Computed properties of SrPbTiSnO6 (Pmmm)

SrPbTiSnO6 was derived from Ba2TiSnO6 (Amm2; itself made from BaTiO3 by substitution) by replacing 50% of the Ba by Sr in an ordered pattern, then replacing Ba by Pb.

Structure relaxed by PBEsol in the program Quantum ESPRESSO. Also run on that structure: the hybrid HSE06 (VASP). Relaxed separately: local-orbital LDA+U (SIESTA; U = 3 eV on Ti 3d).

Computing times, on virtual CPUs of a shared server
Method | k-points | One run
PBEsol (Quantum ESPRESSO) | 6×4×4 | 2.1 min on 4 CPUs
LDA+U (SIESTA) | 6×4×4 | not given
r2SCAN (VASP) | 6×4×4 | not given
HSE06 (VASP) | 4×3×3 | not given
One run is the wall time to compute the 10-atom cell from scratch, at fixed geometry with those k-points, plus any analysis of its bands, orbitals and charges, which differs between methods.

A machine-learned potential finds that this structure, once disturbed, distorts and gains at least 22 meV per atom. The HSE06 k-mesh misses a band edge, which was reached by a step of 0.66 eV along the PBEsol bands. Spin-orbit coupling is left out of the properties listed below, though the crystal holds Pb.

The crystal is orthorhombic (Pmmm). Its primitive cell in POSCAR format:
SrPbTiSnO6
1.0
0 4.0049 0
5.6379 0 -0.0001
-0.0001 0 -5.619
O Ti Sn Sr Pb
6 1 1 1 1
Direct
0 0.7044 0.2173
0.5 0.964 0.964
0 0.7044 0.7107
0 0.2236 0.7107
0.5 0.464 0.464
0 0.2236 0.2173
0 0.464 0.464
0 0.964 0.964
0.5 0.464 0.964
0.5 0.964 0.464

Property | Method and value
Band gap (eV) | PBEsol gives 2.71, HSE06 gives 4.05, LDA+U gives 2.59
Formation energy (eV/atom) | PBEsol gives −2.341
Volume per atom (Å³) | PBEsol gives 12.69, LDA+U gives 12.59
Harmonic-mean electron mass (m_e) | LDA+U gives 0.398

In PBEsol the gap is nearly direct; the valence edge is mainly O p and Pb s; the conduction edge is mainly Ti d.

At 0 K, the machine-learned potential MACE-MPA-0 finds it unstable, with imaginary vibration at the zone centre (down to 227i cm⁻¹).